ScHfTi5Nb (Amm2)

ScHfTi5Nb was derived from ScHfZr6 (Amm2) by replacing 83.3% of the Zr by Ti in an ordered pattern, then replacing Zr by Nb.

The geometry is from r2SCAN (VASP, 500 eV cutoff) under symmetry constraints. Values from PBEsol (GPAW) and the machine-learned potential MACE-MPA-0 follow a separate relaxation.

Computing times, on virtual CPUs of a shared Intel Xeon server
Method | k-points | One run
r2SCAN (VASP) | 8×8×8 | not given
PBEsol (GPAW) | 8×8×8 | 2.5 min on 8 CPUs
MACE-MPA-0 | n/a | under 1 s on 1 CPU
One run is the wall time to compute the 8-atom cell from scratch, at fixed geometry with those k-points, plus any analysis of its bands, orbitals and charges, which differs between methods.

The density of states is a broadened average over interpolated bands, and can be 20% or more from the value at the Fermi level itself.

The crystal is orthorhombic (Amm2). Its primitive cell in extended XYZ format, in Å:
8
Lattice="4.6934 0 0 0 3.1167 5.1284 0 -3.1167 5.1284" pbc="T T T"
Sc 0 0 10.233
Nb 2.347 0 8.261
Ti 2.347 0 3.393
Ti 0 -1.455 2.636
Ti 0 1.455 2.636
Ti 2.347 -1.597 5.979
Ti 2.347 1.597 5.979
Hf 0 0 5.301

Formation energy (eV/atom): r2SCAN gives 0.069, PBEsol gives 0.065, MACE-MPA-0 gives 0.074
Volume per atom (Å³): r2SCAN gives 18.75, PBEsol gives 18.06, MACE-MPA-0 gives 18.54
Bulk modulus (GPa): MACE-MPA-0 gives 114
Density of states at E_F (states/eV per atom): r2SCAN gives 0.99, PBEsol gives 1.04

It has no band gap in r2SCAN, and the states at the Fermi level are mainly Ti d.

At 0 K, MACE-MPA-0 finds no imaginary vibration in a supercell of 64 atoms. In r2SCAN it is unstable against its elements.